Crystal record: GaSBr (C2/m)

This crystal was derived from AlSBr (C2/m) by replacing Al by Ga.

Method
Structure relaxed by HSE06+D3 in the program VASP. Relaxed separately: r2SCAN+D3(BJ) (our DFT code) and the machine-learned potential PET-OMat-S+D3(BJ).

Computing times, on virtual CPUs of a shared AMD EPYC server
Method | k-points | One run
HSE06+D3 (VASP) | 3×2×3 | not given
r2SCAN+D3(BJ) (our DFT code) | 7×5×7 | 53 s on 1 CPU
r2SCAN+rVV10 (our DFT code) | 7×5×7 | 29 s on 1 CPU
DD-PBE0 (our DFT code) | 4×3×4 | 48 s on 1 CPU
HSE06+BSE (VASP) | 7×4×7 | not given
PET-OMat-S+D3(BJ) | n/a | under 1 s on 1 CPU
One run is the wall time to compute the 6-atom cell from scratch, at fixed geometry with those k-points, plus any analysis of its bands, orbitals and charges, which differs between methods. One run of DD-PBE0 (our DFT code) leaves out the run for its permittivity. Semilocal runs correct the energies, forces and stresses of HSE06+D3 (VASP) for a coarse k-mesh, and a single run's time leaves them out. The time of a method with +BSE in its name includes its semilocal bands and screening, but not the run whose gap it borrows.

The formation energy's elemental references include the Br2 molecule and the S8 molecule. HSE06+D3 (VASP): In tests on layered crystals, this functional mostly had a layer's own lattice within 1%, but put the layers 2 to 3% too far apart. The HSE06+D3 k-mesh is coarse, which can put its gap about 0.1 eV off.

Properties
Band gap (eV): HSE06+D3 gives 3.52, r2SCAN+D3(BJ) gives 2.67
Formation energy (eV/atom): r2SCAN+D3(BJ) gives −0.998, PET-OMat-S+D3(BJ) gives −0.911
Volume per atom (Å³): HSE06+D3 gives 27.66, r2SCAN+D3(BJ) gives 26.10, PET-OMat-S+D3(BJ) gives 25.93
Bulk modulus (GPa): PET-OMat-S+D3(BJ) gives 17
Harmonic-mean hole mass (m_e): r2SCAN+D3(BJ) gives 0.89

In HSE06+D3 the gap is direct; the valence edge is mainly Br p; the conduction edge is mainly Ga s and S p. BEEF-vdW in the program VASP disagrees on the volume per atom, giving 30.58 Å³. LDA in the program VASP has no result, as it relaxes the parent to another structure. Local-orbital LDA in the program CP2K has no result, as it relaxes the parent to another structure. Excitons were added by the Bethe-Salpeter equation (HSE06+BSE, in VASP), on r2SCAN bands moved rigidly to the gap of HSE06+D3. In tests, such excitons' binding energies lay 10 to 90% above those of published calculations. The ions are held still. In a polar crystal their screening weakens the real binding, at times severalfold if it is well under 1 eV. The equation's k-mesh and limited bands can put its refractive index 5% off, or 10% near the absorption edge. HSE06's gap is often 1 to 3 eV too narrow in a wide-gap crystal, and about 1 eV in a thin film, which puts the excitons too low by as much, and an index up to 15% too high. In HSE06+BSE, the lowest direct exciton's binding energy is 0.74 eV, the lowest bright exciton's energy is 2.84 eV and the mean refractive index at 589 nm is 2.19. The binding energy counts from the smallest direct gap, and that exciton is dark or weak.

Stability
At 0 K, HSE06+D3 finds no imaginary vibration at the zone centre.

Structure
The crystal is monoclinic (C2/m). Its primitive cell in fractional coordinates:
a, b, c = 3.703, 6.78, 7.443 Å; α, β, γ = 112.75°, 104.41°, 90°
Ga 0.176 0.0524 0.3519
Ga 0.824 0.9476 0.6481
S 0.3535 0.1706 0.707
S 0.6465 0.8294 0.293
Br 0.1106 0.307 0.2212
Br 0.8894 0.693 0.7788